Relaxed structures: ZrNH

In ZrNH, every Zr atom was replaced by Ti or Hf. Each began in the structure of ZrNH, and the atoms and the lattice relaxed within its symmetry.

ZrNH (F-43m), relaxed in AM05 (ABINIT):
{"group": "F-43m", "cell": {"a": 4.973}, "sites": [["H", "4d", 0.25, 0.25, 0.75], ["N", "4c", 0.25, 0.25, 0.25], ["Zr", "4a", 0, 0, 0]]}

ZrNH (F-43m), relaxed in rSCAN (GPAW):
{"group": "F-43m", "cell": {"a": 4.991}, "sites": [["H", "4d", 0.25, 0.25, 0.75], ["N", "4c", 0.25, 0.25, 0.25], ["Zr", "4a", 0, 0, 0]]}

ZrNH (F-43m), relaxed in B1WC (VASP):
{"group": "F-43m", "cell": {"a": 4.966}, "sites": [["H", "4d", 0.25, 0.25, 0.75], ["N", "4c", 0.25, 0.25, 0.25], ["Zr", "4a", 0, 0, 0]]}

TiNH (F-43m), relaxed in AM05 (ABINIT):
{"group": "F-43m", "cell": {"a": 4.635}, "sites": [["H", "4d", 0.25, 0.25, 0.75], ["N", "4c", 0.25, 0.25, 0.25], ["Ti", "4a", 0, 0, 0]]}

TiNH (F-43m), relaxed in rSCAN (GPAW):
{"group": "F-43m", "cell": {"a": 4.656}, "sites": [["H", "4d", 0.25, 0.25, 0.75], ["N", "4c", 0.25, 0.25, 0.25], ["Ti", "4a", 0, 0, 0]]}

TiNH (F-43m), relaxed in B1WC (VASP):
{"group": "F-43m", "cell": {"a": 4.614}, "sites": [["H", "4d", 0.25, 0.25, 0.75], ["N", "4c", 0.25, 0.25, 0.25], ["Ti", "4a", 0, 0, 0]]}

HfNH (F-43m), relaxed in r2SCAN (VASP):
{"group": "F-43m", "cell": {"a": 4.94}, "sites": [["H", "4d", 0.25, 0.25, 0.75], ["Hf", "4a", 0, 0, 0], ["N", "4c", 0.25, 0.25, 0.25]]}

HfNH (F-43m), relaxed in AM05 (ABINIT):
{"group": "F-43m", "cell": {"a": 4.926}, "sites": [["H", "4d", 0.25, 0.25, 0.75], ["Hf", "4a", 0, 0, 0], ["N", "4c", 0.25, 0.25, 0.25]]}

HfNH (F-43m), relaxed in rSCAN (GPAW):
{"group": "F-43m", "cell": {"a": 4.954}, "sites": [["H", "4d", 0.25, 0.25, 0.75], ["Hf", "4a", 0, 0, 0], ["N", "4c", 0.25, 0.25, 0.25]]}

HfNH (F-43m), relaxed in B1WC (VASP):
{"group": "F-43m", "cell": {"a": 4.908}, "sites": [["H", "4d", 0.25, 0.25, 0.75], ["Hf", "4a", 0, 0, 0], ["N", "4c", 0.25, 0.25, 0.25]]}

TiNH (F-43m), held on the lattice of ZrNH, relaxed in AM05 (ABINIT):
{"group": "F-43m", "cell": {"a": 4.973}, "sites": [["H", "4d", 0.25, 0.25, 0.75], ["N", "4c", 0.25, 0.25, 0.25], ["Ti", "4a", 0, 0, 0]]}

TiNH (F-43m), held on the lattice of ZrNH, relaxed in rSCAN (GPAW):
{"group": "F-43m", "cell": {"a": 4.991}, "sites": [["H", "4d", 0.25, 0.25, 0.75], ["N", "4c", 0.25, 0.25, 0.25], ["Ti", "4a", 0, 0, 0]]}

TiNH (F-43m), held on the lattice of ZrNH, relaxed in B1WC (VASP):
{"group": "F-43m", "cell": {"a": 4.965}, "sites": [["H", "4d", 0.25, 0.25, 0.75], ["N", "4c", 0.25, 0.25, 0.25], ["Ti", "4a", 0, 0, 0]]}
